Relaxed structures: MgNb2O6

The Mg and Nb atoms of MgNb2O6 were arranged in different patterns on the sites that they share. All patterns used one cell of 18 atoms with 6 of these sites, and the atoms and the lattice relaxed.

MgNb2O6 (P-421m), relaxed in PBE (VASP):
{"group": "P-42_1m", "cell": {"a": 4.759, "c": 9.375}, "sites": [["Mg", "2c", 0, 0.5, 0.4155], ["Nb", "2c", 0, 0.5, 0.0867], ["Nb", "2c", 0, 0.5, 0.7308], ["O", "4e", 0.1974, 0.6974, 0.5958], ["O", "4e", 0.1982, 0.6982, 0.9221], ["O", "4e", 0.2019, 0.7019, 0.2335]]}

MgNb2O6 (Cmmm), unstable to distortion according to a learned potential, relaxed in PBE (VASP):
{"group": "Cmmm", "cell": {"a": 6.653, "b": 6.801, "c": 9.335}, "sites": [["Mg", "4l", 0, 0.5, 0.1588], ["Nb", "2a", 0, 0, 0], ["Nb", "2c", 0, 0.5, 0.5], ["Nb", "4k", 0, 0, 0.3253], ["O", "4g", 0.2128, 0.5, 0], ["O", "4j", 0, 0.198, 0.5], ["O", "8n", 0, 0.1888, 0.1739], ["O", "8o", 0.201, 0.5, 0.3448]]}
